BeAg2SnTe2Se2 (C2)

BeAg2SnTe2Se2 was built from BeAg2SnSe4 (I-4) by replacing 50% of the Se by Te in an ordered pattern.

Method
HSE06: hybrid DFT (our DFT code), gave the structure
r2SCAN: meta-GGA DFT (our DFT code), relaxed for itself
MACE-MPA-0: machine-learned potential, relaxed for itself

Computing times, on virtual CPUs of a shared AMD EPYC server
Method | k-points | One run
HSE06 (our DFT code) | 3×3×3 | 2.1 min on 1 CPU
r2SCAN (our DFT code) | 6×6×6 | 2.8 min on 1 CPU
r2SCAN+D3(BJ) (our DFT code) | 6×6×6 | 96 s on 1 CPU
CAM-B3LYP (our DFT code) | 3×3×3 | 2.5 min on 1 CPU
MACE-MPA-0 | n/a | under 1 s on 1 CPU
One run is the wall time to compute the 8-atom cell from scratch, at fixed geometry with those k-points, plus any analysis of its bands, orbitals and charges, which differs between methods. Semilocal runs correct the energies, forces and stresses of HSE06 (our DFT code) and CAM-B3LYP (our DFT code) for a coarse k-mesh, and a single run's time leaves them out.

Spin-orbit coupling is left out of the properties listed below, though the crystal holds Te. The HSE06 k-mesh is coarse, which can put its gap about 0.05 eV off.

Structure
The crystal is monoclinic (C2). Its primitive cell in POSCAR format:
BeAg2SnTe2Se2
1.0
-3.0469 3.1515 5.7147
3.0469 -3.1515 5.7147
3.0446 3.1494 -5.7147
Be Se Te Ag Sn
1 2 2 2 1
Direct
0.5135 0.5135 0
0.4058 0.8446 0.0234
0.8212 0.3824 0.9766
0.1627 0.1584 0.5477
0.6107 0.615 0.4523
0.006 0.006 0
0.2346 0.7346 0.5
0.7455 0.2455 0.5

Stability
At 0 K, HSE06 finds no imaginary vibration at the zone centre. Its HSE06 energy of mixing from BeAg2SnSe4 and BeAg2SnTe4 in the I-4 structure is +12 meV/atom.

Properties
Band gap (eV): HSE06 gives 1.26, r2SCAN gives 0.73
Formation energy (eV/atom): HSE06 gives −0.376, r2SCAN gives −0.336, MACE-MPA-0 gives −0.295
Volume per atom (Å³): HSE06 gives 27.42, r2SCAN gives 27.35, MACE-MPA-0 gives 27.82
Bulk modulus (GPa): MACE-MPA-0 gives 43
Harmonic-mean hole mass (m_e): r2SCAN gives 0.24

In HSE06 the gap is direct. CAM-B3LYP typically makes a semiconductor's gap 2.5 eV too wide. The hybrid CAM-B3LYP in our DFT code disagrees on the band gap, giving 3.76 eV. SOGGA typically makes a semiconductor's gap 1.2 eV too narrow. SOGGA in the program VASP disagrees on the band gap, giving 0.24 eV.